Relaxed structures: CaGe2O5

In CaGe2O5, one Ca atom in 4 was replaced by Zr, Ta or W. All runs used one cell of 32 atoms, in which the atoms and the lattice relaxed.

CaGe2O5 (P-1), relaxed in PBEsol0:
{"group": "P-1", "cell": {"a": 5.376, "b": 5.492, "c": 6.836, "alpha": 105.24, "beta": 101.96, "gamma": 106.74}, "sites": [["Ca", "2i", 0.3384, 0.6814, 0.2308], ["Ge", "1a", 0, 0, 0], ["Ge", "1b", 0, 0, 0.5], ["Ge", "2i", 0.3114, 0.681, 0.7423], ["O", "2i", 0.0684, 0.9311, 0.2462], ["O", "2i", 0.0783, 0.6851, 0.885], ["O", "2i", 0.2599, 0.3567, 0.5825], ["O", "2i", 0.2993, 0.8862, 0.5889], ["O", "2i", 0.3772, 0.2332, 0.0653]]}

Ta substituting for Ca in CaGe2O5 (P-1), 1 in 4, spin-polarized, relaxed in r2SCAN (doubtful: the result may have an error that comes from the set-up or the analysis):
32
Lattice="3.871 5.4491 -0.178 2.8954 -2.7599 -6.3209 -3.9395 2.494 -6.5944" pbc="T T T"
O 2.654 4.02 -11.721
O 1.031 2.165 -10.445
Ge 2.032 3.943 -9.977
O 3.544 2.997 -9.478
O -1.051 0.102 -9.316
O -1.516 2.916 -9.194
O 1.117 3.798 -8.385
Ge -1.465 1.426 -8.242
Ge 3.62 1.6 -8.11
Ca 0.756 -0.841 -7.911
Ca -0.832 4.946 -7.803
O 0.862 6.534 -7.664
O 5.101 2.347 -7.341
O -0.053 1.395 -7.196
Ge 1.405 2.656 -6.983
O 3.875 0.467 -6.332
O -2.191 3.052 -6.156
O 3.223 4.139 -6.205
O 0.339 3.932 -5.833
O 2.113 -1.29 -5.213
Ca 1.829 5.728 -5.195
Ge -1.083 3.505 -4.897
Ge 4.268 3.839 -4.861
O 1.609 1.379 -4.768
Ta 3.208 0.403 -4.7
O 4.233 2.213 -4.091
O -0.916 2.161 -3.777
O 3.813 5.113 -3.748
Ge 0.704 1.362 -3.121
O 1.506 3.028 -2.779
O 0.084 1.28 -1.437
Ge -0.002 0.025 -0.07

Ta substituting for Ca in CaGe2O5 (P-1), 1 in 4, spin-polarized, relaxed in PBEsol (doubtful: the result may have an error that comes from the set-up or the analysis):
32
Lattice="3.8524 5.4442 -0.176 2.901 -2.7732 -6.3035 -3.9462 2.5081 -6.5768" pbc="T T T"
O 2.66 4.012 -11.687
O 1.004 2.159 -10.401
Ge 2.022 3.945 -9.939
O 3.537 2.985 -9.45
O -1.025 0.112 -9.292
O -1.52 2.924 -9.181
O 1.11 3.801 -8.338
Ge -1.465 1.431 -8.198
Ge 3.608 1.576 -8.069
Ca 0.747 -0.843 -7.893
Ca -0.842 4.907 -7.791
O 0.802 6.533 -7.675
O 5.052 2.395 -7.278
O -0.059 1.364 -7.128
Ge 1.431 2.662 -6.914
O 3.899 0.443 -6.316
O -2.171 3.067 -6.198
O 3.138 4.082 -6.19
O 0.346 3.948 -5.804
O 2.112 -1.288 -5.2
Ca 1.812 5.728 -5.168
Ge -1.098 3.519 -4.887
Ge 4.237 3.809 -4.859
O 1.63 1.409 -4.791
Ta 3.206 0.379 -4.683
O 4.223 2.187 -4.063
O -0.939 2.165 -3.766
O 3.773 5.123 -3.777
Ge 0.701 1.373 -3.131
O 1.524 3.037 -2.778
O 0.063 1.305 -1.445
Ge -0.007 0.027 -0.082

Ta substituting for Ca in CaGe2O5 (P-1), 1 in 4, spin-polarized, relaxed in r2SCAN+D3(BJ) (doubtful: the result may have an error that comes from the set-up or the analysis):
32
Lattice="3.8439 5.4276 -0.1747 2.8836 -2.758 -6.2923 -3.9292 2.4933 -6.5677" pbc="T T T"
O 2.616 3.995 -11.676
O 1.013 2.154 -10.385
Ge 2.014 3.927 -9.929
O 3.523 2.983 -9.438
O -1.038 0.108 -9.286
O -1.514 2.911 -9.157
O 1.109 3.788 -8.336
Ge -1.461 1.423 -8.205
Ge 3.591 1.583 -8.082
Ca 0.757 -0.83 -7.87
Ca -0.845 4.923 -7.769
O 0.834 6.511 -7.641
O 5.059 2.345 -7.307
O -0.063 1.388 -7.143
Ge 1.406 2.651 -6.935
O 3.874 0.448 -6.304
O 3.18 4.114 -6.179
O -2.187 3.038 -6.128
O 0.339 3.924 -5.8
O 2.094 -1.294 -5.194
Ca 1.814 5.729 -5.185
Ge -1.084 3.501 -4.869
O 1.594 1.37 -4.762
Ge 4.225 3.815 -4.835
Ta 3.191 0.388 -4.679
O 4.199 2.196 -4.06
O -0.922 2.156 -3.755
O 3.774 5.093 -3.729
Ge 0.698 1.358 -3.114
O 1.504 3.021 -2.782
O 0.089 1.283 -1.429
Ge -0.009 0.023 -0.074

Ta substituting for Ca in CaGe2O5 (P-1), 1 in 4, spin-polarized, relaxed in HSE06 (doubtful: the result may have an error that comes from the set-up or the analysis):
32
Lattice="3.8974 5.4626 -0.1834 2.9003 -2.7507 -6.3399 -3.9341 2.4834 -6.6076" pbc="T T T"
O 2.697 4.042 -11.744
O 1.051 2.174 -10.501
Ge 2.059 3.953 -10.009
O 3.561 3.002 -9.499
O -1.064 0.091 -9.324
O -1.508 2.906 -9.219
O 1.129 3.793 -8.43
Ge -1.46 1.424 -8.26
Ge 3.648 1.616 -8.114
Ca 0.755 -0.847 -7.937
Ca -0.793 4.963 -7.832
O 0.905 6.545 -7.671
O 5.141 2.347 -7.356
O -0.023 1.398 -7.252
Ge 1.416 2.658 -7.024
O 3.857 0.496 -6.349
O -2.182 3.042 -6.174
O 3.276 4.168 -6.221
O 0.34 3.93 -5.863
O 2.136 -1.278 -5.219
Ca 1.845 5.707 -5.187
Ge -1.074 3.499 -4.922
Ge 4.32 3.865 -4.885
O 1.621 1.394 -4.76
Ta 3.22 0.43 -4.711
O 4.269 2.233 -4.124
O -0.903 2.165 -3.793
O 3.859 5.126 -3.765
Ge 0.708 1.363 -3.122
O 1.503 3.025 -2.756
O 0.072 1.268 -1.443
Ge 0.007 0.029 -0.062

Ta substituting for Ca in CaGe2O5 (P-1), 1 in 4, spin-polarized, relaxed in PBEsol0 (doubtful: the result may have an error that comes from the set-up or the analysis):
32
Lattice="3.8375 5.4017 -0.1806 2.8734 -2.7335 -6.2699 -3.902 2.4749 -6.5398" pbc="T T T"
O 2.638 3.992 -11.624
O 1.03 2.152 -10.367
Ge 2.02 3.909 -9.898
O 3.516 2.97 -9.397
O -1.043 0.105 -9.237
O -1.5 2.893 -9.128
O 1.106 3.765 -8.325
Ge -1.45 1.42 -8.169
Ge 3.589 1.586 -8.039
Ca 0.753 -0.827 -7.849
Ca -0.82 4.902 -7.736
O 0.853 6.482 -7.605
O 5.047 2.341 -7.261
O -0.04 1.393 -7.143
Ge 1.408 2.64 -6.923
O 3.843 0.462 -6.29
O 3.193 4.112 -6.163
O -2.166 3.023 -6.112
O 0.342 3.899 -5.787
O 2.104 -1.28 -5.169
Ca 1.812 5.675 -5.144
Ge -1.069 3.475 -4.859
Ge 4.239 3.805 -4.835
Ta 3.184 0.408 -4.664
O 1.594 1.375 -4.734
O 4.204 2.19 -4.074
O -0.906 2.142 -3.748
O 3.79 5.068 -3.727
Ge 0.698 1.351 -3.098
O 1.494 3.001 -2.748
O 0.078 1.261 -1.429
Ge -0.004 0.026 -0.067

W substituting for Ca in CaGe2O5 (P-1), 1 in 4, spin-polarized, relaxed in r2SCAN (doubtful: the result may have an error that comes from the set-up or the analysis):
32
Lattice="3.7576 5.3029 -0.0404 3.0631 -3.0253 -6.3462 -3.991 2.3871 -6.3825" pbc="T T T"
O 3.02 3.758 -11.204
O 1.155 1.886 -10.366
Ge 2.112 3.475 -9.627
O 3.73 2.543 -9.055
O -1.513 2.638 -9.088
O -0.928 -0.182 -8.981
Ge -1.371 1.214 -8.023
Ge 4.038 1.178 -7.976
O 1.232 3.167 -8.031
Ca -0.624 4.544 -7.801
Ca 0.98 -0.819 -7.75
O 0.866 6.227 -7.232
O 2.64 0.857 -6.918
O -0.111 1.182 -6.773
O 5.326 1.282 -6.788
Ge -3.91 2.379 -6.405
Ge 1.427 2.356 -6.412
O -2.23 3.255 -6.208
O 3.056 3.478 -6.057
O 0.349 3.759 -5.612
O 2.095 -1.453 -5.436
Ca 1.81 5.467 -4.972
O 1.527 1.407 -4.78
Ge -1.208 3.48 -4.801
W 3.208 0.278 -4.701
Ge 4.259 3.48 -4.746
O 4.34 1.928 -3.862
O -1.005 2.098 -3.71
O 3.702 4.798 -3.72
Ge 0.609 1.225 -3.14
O 1.468 2.821 -2.604
O -0.175 0.984 -1.527

W substituting for Ca in CaGe2O5 (P-1), 1 in 4, spin-polarized, relaxed in PBEsol (doubtful: the result may have an error that comes from the set-up or the analysis):
32
Lattice="3.7511 5.3017 -0.0484 3.0708 -3.0243 -6.3503 -3.9904 2.4005 -6.3882" pbc="T T T"
O 3.057 3.774 -11.215
O 1.098 1.907 -10.415
Ge 2.109 3.489 -9.647
O 3.731 2.54 -9.069
O -1.506 2.653 -9.122
O -0.907 -0.171 -8.984
O 1.206 3.158 -8.054
Ge -1.365 1.235 -8.026
Ge 4.047 1.181 -7.968
Ca 0.972 -0.812 -7.755
Ca -0.625 4.546 -7.811
O 0.851 6.222 -7.255
O 2.659 0.838 -6.877
O -0.107 1.169 -6.757
O 5.332 1.27 -6.762
Ge -3.901 2.389 -6.414
Ge 1.425 2.37 -6.417
O -2.199 3.246 -6.265
O 3.068 3.499 -6.096
O 0.355 3.788 -5.618
O 2.126 -1.43 -5.427
Ca 1.815 5.479 -4.986
O 1.546 1.42 -4.774
Ge -1.218 3.493 -4.816
Ge 4.263 3.487 -4.763
W 3.201 0.292 -4.724
O 4.321 1.919 -3.88
O -1.017 2.113 -3.703
O 3.679 4.803 -3.731
Ge 0.606 1.229 -3.135
O 1.484 2.82 -2.594
O -0.206 0.99 -1.526

W substituting for Ca in CaGe2O5 (P-1), 1 in 4, spin-polarized, relaxed in r2SCAN+D3(BJ) (doubtful: the result may have an error that comes from the set-up or the analysis):
32
Lattice="3.735 5.2812 -0.0371 3.047 -3.0184 -6.3251 -3.9848 2.386 -6.3706" pbc="T T T"
O 2.994 3.744 -11.173
O 1.135 1.878 -10.329
Ge 2.091 3.464 -9.598
O -1.523 2.637 -9.067
O -0.927 -0.173 -8.964
O 3.705 2.538 -9.031
Ge -1.376 1.217 -8.003
Ge 4.012 1.172 -7.957
O 1.208 3.156 -8.008
Ca -0.642 4.53 -7.776
Ca 0.967 -0.813 -7.727
O 0.838 6.207 -7.216
O 2.609 0.848 -6.911
O 5.283 1.271 -6.752
O -0.13 1.178 -6.742
Ge 1.411 2.346 -6.393
Ge -3.908 2.38 -6.391
O -2.228 3.253 -6.201
O 3.036 3.461 -6.044
O 0.344 3.749 -5.594
O 2.087 -1.453 -5.418
Ca 1.798 5.452 -4.966
O 1.514 1.398 -4.769
Ge -1.213 3.47 -4.788
W 3.196 0.271 -4.684
Ge 4.229 3.461 -4.726
O 4.318 1.916 -3.839
O -1.01 2.091 -3.699
O 3.67 4.775 -3.701
Ge 0.602 1.22 -3.132
O 1.463 2.815 -2.607
O -0.18 0.983 -1.522

W substituting for Ca in CaGe2O5 (P-1), 1 in 4, spin-polarized, relaxed in HSE06 (doubtful: the result may have an error that comes from the set-up or the analysis):
32
Lattice="3.7763 5.3157 -0.0501 3.0758 -3.0193 -6.3539 -3.9776 2.3809 -6.3752" pbc="T T T"
O 3.056 3.778 -11.21
O 1.19 1.9 -10.396
Ge 2.141 3.482 -9.639
O 3.75 2.539 -9.059
O -1.491 2.628 -9.083
O -0.924 -0.195 -8.965
Ge -1.354 1.21 -8.019
Ge 4.065 1.185 -7.973
O 1.266 3.164 -8.045
Ca 1.004 -0.814 -7.76
Ca -0.582 4.547 -7.814
O 0.907 6.238 -7.232
O 2.685 0.869 -6.898
O -0.074 1.19 -6.799
O 5.372 1.307 -6.819
Ge -3.891 2.372 -6.399
Ge 1.449 2.366 -6.416
O -2.22 3.238 -6.199
O 3.07 3.489 -6.053
O 0.357 3.763 -5.621
O 2.106 -1.449 -5.44
Ca 1.82 5.468 -4.959
O 1.536 1.426 -4.775
Ge -1.194 3.483 -4.808
Ge 4.291 3.498 -4.765
W 3.212 0.295 -4.704
O 4.359 1.944 -3.889
O -0.989 2.11 -3.713
O 3.741 4.824 -3.747
Ge 0.619 1.229 -3.141
O 1.47 2.816 -2.582
O -0.167 0.979 -1.531
